Trigonal MgNi6Ga8 from first principles

The starting structure is a calculated one from the Alexandria database (agm006042453).

Method
We optimised the atoms and lattice with plane-wave r2SCAN in our DFT code, keeping the symmetry. We then ran the hybrid HSE06 (our DFT code) on the result. For comparison we relaxed it with PBEsol (our DFT code) and the machine-learned potential SevenNet-l3i5.

Computing times, on virtual CPUs of a shared Intel Xeon server
Method | k-points | One run
r2SCAN (our DFT code) | 6×6×6 | 3.2 min on 1 CPU
r2SCAN (VASP) | 6×6×6 | not given
PBEsol (our DFT code) | 6×6×6 | 1.9 min on 1 CPU
r2SCAN-L (VASP) | 6×6×6 | not given
r2SCAN+rVV10 (our DFT code) | 6×6×6 | 98 s on 1 CPU
HSE06 (our DFT code) | 6×6×6 | 2.2 min on 12 CPUs
SevenNet-l3i5 | n/a | 1.4 s on 1 CPU
One run is the wall time to compute the 15-atom cell from scratch, at fixed geometry with those k-points, plus any analysis of its bands, orbitals and charges, which differs between methods.

The properties listed below are for a state with no moment on Ni. HSE06 tends to make a metal's bands too wide and its moments too large, so a GGA is often nearer to measurement. The density of states is a broadened average over interpolated bands, and can be 20% or more from the value at the Fermi level itself.

Properties
Property | Method and value
Formation energy (eV/atom) | r2SCAN gives −0.400, PBEsol gives −0.422, SevenNet-l3i5 gives −0.408
Volume per atom (Å³) | r2SCAN gives 13.81, PBEsol gives 13.73, SevenNet-l3i5 gives 14.35
Bulk modulus (GPa) | PBEsol gives 133, SevenNet-l3i5 gives 111
Density of states within 0.4 eV of E_F (states/eV per atom) | r2SCAN gives 0.32, HSE06 gives 0.25, PBEsol gives 0.33
Shear modulus (GPa) | PBEsol gives 68, SevenNet-l3i5 gives 38
Debye temperature from elasticity (K) | PBEsol gives 416, SevenNet-l3i5 gives 316
Highest phonon at Γ (cm⁻¹) | PBEsol gives 363, SevenNet-l3i5 gives 324

It has no band gap in r2SCAN. It has none in HSE06 either.

Stability
At 0 K, PBEsol finds no imaginary vibration at the zone centre.

Structure
data_MgNi6Ga8
_symmetry_space_group_name_H-M 'R-3'
_symmetry_Int_Tables_number 148
_cell_length_a 7.036
_cell_length_b 7.036
_cell_length_c 14.499
_cell_angle_alpha 90
_cell_angle_beta 90
_cell_angle_gamma 120
loop_
_atom_site_label
_atom_site_fract_x
_atom_site_fract_y
_atom_site_fract_z
Mg1 0 0 0
Ni1 0.0092 0.333 0.2852
Ga1 0 0 0.3333
Ga2 0.0018 0.3279 0.1192